Crystal record: Sc4Fe2InAl (Pmmm)

Sc4Fe2InAl was built from Sc4Os2InAl (Pmmm; itself made from Sc2RuIn by substitution) by replacing Os by Fe.

We optimised the atoms and lattice with plane-wave PBE in VASP, keeping the symmetry. For comparison we relaxed it with the machine-learned potential PET-OMat-S.

Computing times, on virtual CPUs of a shared server
Method | k-points | One run
PBE (VASP) | 12×6×6 | 2.5 min on 6 CPUs
LAK (VASP) | 12×6×6 | 5.7 min on 8 CPUs
PET-OMat-S | n/a | under 1 s on 1 CPU
One run is the wall time to compute the 8-atom cell from scratch, at fixed geometry with those k-points, plus any analysis of its bands, orbitals and charges, which differs between methods.

The density of states is a broadened average over interpolated bands, and can be 20% or more from the value at the Fermi level itself. The properties listed below are for a state with no moment on Fe.

Method | Formation energy (eV/atom) | Volume per atom (Å³) | Bulk modulus (GPa) | Density of states at E_F (states/eV per atom)
PBE | −0.311 | 18.12 | n/a | 0.37
PET-OMat-S | −0.308 | 18.05 | 88 | n/a

It has no band gap in PBE, and the states at the Fermi level are mainly Fe d and Sc d.

At 0 K, PET-OMat-S finds no imaginary vibration in a supercell of 16 atoms.

The crystal is orthorhombic (Pmmm). Its primitive cell in JSON:
{"lattice_angstrom": [[3.2169, 0.0, 0.0], [0.0, 6.4341, 0.0], [0.0, 0.0, 7.0023]], "species": ["Al", "Sc", "Sc", "Sc", "Sc", "In", "Fe", "Fe"], "fractional": [[0.0, 0.0, 0.5], [0.5, 0.7543, 0.7891], [0.5, 0.7543, 0.2109], [0.5, 0.2457, 0.7891], [0.5, 0.2457, 0.2109], [0.0, 0.5, 0.5], [0.0, 0.0, 0.0], [0.0, 0.5, 0.0]]}